Relaxed structures: Mg5LaAg4

One point defect at a time was put into Mg5LaAg4: Ag-on-Mg antisite (site 2 of 3); Ag vacancy (site 2 of 2); La vacancy. The perfect cell has 40 atoms. Its lattice was held, and the atoms relaxed.

A neutral Ag-on-Mg antisite (site 2 of 3) in Mg5LaAg4 (P4/mmm), 40-atom cell, relaxed in r2SCAN:
{"group": "I4mm", "cell": {"a": 6.62, "c": 37.176}, "sites": [["Ag", "2a", 0, 0, 0.8189], ["Ag", "8c", 0.2481, 0.2481, 0.865], ["Ag", "8c", 0.2482, 0.2482, 0.1346], ["Ag", "8c", 0.2495, 0.2495, 0.5443], ["Ag", "8c", 0.2498, 0.2498, 0.9552], ["La", "8c", 0.236, 0.236, 0.7517], ["Mg", "2a", 0, 0, 0.0894], ["Mg", "2a", 0, 0, 0.1802], ["Mg", "2a", 0, 0, 0.3213], ["Mg", "2a", 0, 0, 0.4094], ["Mg", "2a", 0, 0, 0.4996], ["Mg", "2a", 0, 0, 0.5896], ["Mg", "2a", 0, 0, 0.6776], ["Mg", "2a", 0, 0, 0.9097], ["Mg", "2a", 0, 0, 0.9998], ["Mg", "4b", 0, 0.5, 0.0896], ["Mg", "4b", 0, 0.5, 0.1789], ["Mg", "4b", 0, 0.5, 0.3222], ["Mg", "4b", 0, 0.5, 0.4103], ["Mg", "4b", 0, 0.5, 0.4998]]}

A neutral Ag-on-Mg antisite (site 2 of 3) in Mg5LaAg4 (P4/mmm), 40-atom cell, relaxed in PBEsol:
{"group": "I4mm", "cell": {"a": 6.547, "c": 37.051}, "sites": [["Ag", "2a", 0, 0, 0.3181], ["Ag", "8c", 0.2476, 0.2476, 0.3644], ["Ag", "8c", 0.248, 0.248, 0.6351], ["Ag", "8c", 0.2493, 0.2493, 0.0445], ["Ag", "8c", 0.2498, 0.2498, 0.455], ["La", "8c", 0.2372, 0.2372, 0.2518], ["Mg", "2a", 0, 0, 0.0901], ["Mg", "2a", 0, 0, 0.1786], ["Mg", "2a", 0, 0, 0.4093], ["Mg", "2a", 0, 0, 0.4998], ["Mg", "2a", 0, 0, 0.5896], ["Mg", "2a", 0, 0, 0.6811], ["Mg", "2a", 0, 0, 0.8206], ["Mg", "2a", 0, 0, 0.909], ["Mg", "2a", 0, 0, 0.9995], ["Mg", "4b", 0, 0.5, 0.0899], ["Mg", "4b", 0, 0.5, 0.1799], ["Mg", "4b", 0, 0.5, 0.3212], ["Mg", "4b", 0, 0.5, 0.4099], ["Mg", "4b", 0, 0.5, 0.4998]]}

A neutral Ag vacancy (site 2 of 2) in Mg5LaAg4 (P4/mmm), 40-atom cell, relaxed in r2SCAN:
{"group": "I4mm", "cell": {"a": 6.62, "c": 37.176}, "sites": [["Ag", "2a", 0, 0, 0.1147], ["Ag", "2a", 0, 0, 0.2959], ["Ag", "2a", 0, 0, 0.3832], ["Ag", "2a", 0, 0, 0.6183], ["Ag", "2a", 0, 0, 0.7065], ["Ag", "2a", 0, 0, 0.7926], ["Ag", "2a", 0, 0, 0.8842], ["Ag", "4b", 0, 0.5, 0.1174], ["Ag", "4b", 0, 0.5, 0.2052], ["Ag", "4b", 0, 0.5, 0.2926], ["Ag", "4b", 0, 0.5, 0.3833], ["La", "2a", 0, 0, 0.4974], ["La", "2a", 0, 0, 0.9995], ["La", "4b", 0, 0.5, 0.0027], ["Mg", "8c", 0.2437, 0.2437, 0.2488], ["Mg", "8c", 0.2456, 0.2456, 0.1619], ["Mg", "8c", 0.2469, 0.2469, 0.5731], ["Mg", "8c", 0.2478, 0.2478, 0.8385], ["Mg", "8c", 0.2498, 0.2498, 0.9277]]}

A neutral Ag vacancy (site 2 of 2) in Mg5LaAg4 (P4/mmm), 40-atom cell, relaxed in PBEsol:
{"group": "I4mm", "cell": {"a": 6.547, "c": 37.051}, "sites": [["Ag", "2a", 0, 0, 0.1141], ["Ag", "2a", 0, 0, 0.2961], ["Ag", "2a", 0, 0, 0.3835], ["Ag", "2a", 0, 0, 0.6177], ["Ag", "2a", 0, 0, 0.7063], ["Ag", "2a", 0, 0, 0.7924], ["Ag", "2a", 0, 0, 0.8849], ["Ag", "4b", 0, 0.5, 0.1169], ["Ag", "4b", 0, 0.5, 0.2052], ["Ag", "4b", 0, 0.5, 0.2928], ["Ag", "4b", 0, 0.5, 0.3839], ["La", "2a", 0, 0, 0.498], ["La", "2a", 0, 0, 0.9999], ["La", "4b", 0, 0.5, 0.002], ["Mg", "8c", 0.2434, 0.2434, 0.2488], ["Mg", "8c", 0.2452, 0.2452, 0.1616], ["Mg", "8c", 0.247, 0.247, 0.5721], ["Mg", "8c", 0.2473, 0.2473, 0.8388], ["Mg", "8c", 0.2499, 0.2499, 0.4286]]}

A neutral La vacancy in Mg5LaAg4 (P4/mmm), 40-atom cell, relaxed in r2SCAN:
{"group": "Fmm2", "cell": {"a": 9.362, "b": 37.176, "c": 9.362}, "sites": [["Ag", "8c", 0, 0.1162, 0.0036], ["Ag", "8c", 0, 0.1168, 0.4986], ["Ag", "8c", 0, 0.2055, 0.9994], ["Ag", "8c", 0, 0.2059, 0.5005], ["Ag", "16e", 0.2473, 0.1153, 0.2497], ["Ag", "16e", 0.2494, 0.2056, 0.7502], ["La", "4a", 0, 0, 0.5258], ["La", "8d", 0.2346, 0, 0.7437], ["Mg", "8b", 0.25, 0.25, 0.0002], ["Mg", "8c", 0, 0.0705, 0.2531], ["Mg", "8c", 0, 0.0738, 0.7511], ["Mg", "8c", 0, 0.1605, 0.7507], ["Mg", "8c", 0, 0.1609, 0.25], ["Mg", "8c", 0, 0.2499, 0.2499], ["Mg", "16e", 0.2484, 0.072, 0.4994], ["Mg", "16e", 0.2495, 0.1606, 0]]}

A neutral La vacancy in Mg5LaAg4 (P4/mmm), 40-atom cell, relaxed in PBEsol:
{"group": "Fmm2", "cell": {"a": 9.259, "b": 37.051, "c": 9.259}, "sites": [["Ag", "8c", 0, 0.1157, 0.5029], ["Ag", "8c", 0, 0.1161, 0.9962], ["Ag", "8c", 0, 0.2052, 0.0014], ["Ag", "8c", 0, 0.2058, 0.4991], ["Ag", "16e", 0.2464, 0.1147, 0.7501], ["Ag", "16e", 0.2489, 0.2054, 0.25], ["La", "4a", 0, 0, 0.4755], ["La", "8d", 0.232, 0, 0.2545], ["Mg", "8b", 0.25, 0.25, 0], ["Mg", "8c", 0, 0.069, 0.7488], ["Mg", "8c", 0, 0.073, 0.2486], ["Mg", "8c", 0, 0.1599, 0.2502], ["Mg", "8c", 0, 0.1608, 0.7498], ["Mg", "8c", 0, 0.2498, 0.7503], ["Mg", "16e", 0.2496, 0.0709, 0.5002], ["Mg", "16e", 0.2499, 0.1602, 0.5001]]}
